Orthorhombic NbAu3 from first principles

This crystal was derived from ZrAu3 (Pmmn) by replacing Zr by Nb.

How was it computed?
The geometry is from r2SCAN (our DFT code, 500 eV cutoff) under symmetry constraints. Values from the hybrid HSE06 (our DFT code), PBEsol (our DFT code) and the machine-learned potential SevenNet-0 follow a separate relaxation.

Computing times, on virtual CPUs of a shared Intel Xeon server
Method | k-points | One run
r2SCAN (our DFT code) | 8×7×8 | 3.7 min on 1 CPU
r2SCAN (VASP) | 8×7×8 | not given
PBEsol (our DFT code) | 8×7×8 | 2.3 min on 1 CPU
r2SCAN+SOC (our DFT code) | 8×7×8 | 2.5 min on 8 CPUs
HSE06 (our DFT code) | 7×6×7 | 1.8 min on 8 CPUs
SevenNet-0 | n/a | under 1 s on 1 CPU
One run is the wall time to compute the 8-atom cell from scratch, at fixed geometry with those k-points, plus any analysis of its bands, orbitals and charges, which differs between methods.

HSE06 tends to make a metal's bands too wide and its moments too large, so a GGA is often nearer to measurement. The density of states is a broadened average over interpolated bands, and can be 20% or more from the value at the Fermi level itself.

Where are the atoms?
The crystal is orthorhombic (Pmmn). Its primitive cell in POSCAR format:
NbAu3
1.0
0 4.7263 0
0 0 6.109
4.814 0 0
Nb Au
2 6
Direct
0.5 0.5 0.175
0 0 0.825
0.5 0 0.1562
0 0.5 0.8438
0.5 0.7493 0.6706
0 0.7507 0.3294
0.5 0.2507 0.6706
0 0.2493 0.3294

What does the calculation predict?
Formation energy (eV/atom): r2SCAN gives −0.083, HSE06 gives −0.046, PBEsol gives −0.117, SevenNet-0 gives −0.111
Volume per atom (Å³): r2SCAN gives 17.37, HSE06 gives 17.23, PBEsol gives 16.96, SevenNet-0 gives 17.88
Bulk modulus (GPa): r2SCAN gives 182, HSE06 gives 186, PBEsol gives 196, SevenNet-0 gives 163
Density of states at E_F (states/eV per atom): r2SCAN gives 0.35, HSE06 gives 0.24, PBEsol gives 0.37
Shear modulus (GPa): r2SCAN gives 60, HSE06 gives 67, PBEsol gives 67, SevenNet-0 gives 16
Debye temperature from elasticity (K): r2SCAN gives 248, HSE06 gives 260, PBEsol gives 260, SevenNet-0 gives 132

It has no band gap in r2SCAN. It has none in HSE06 either. VdW-DF2 in the program VASP disagrees on the volume per atom, giving 19.67 Å³.

What is known of its stability?
At 0 K, PBEsol finds no imaginary vibration at the zone centre.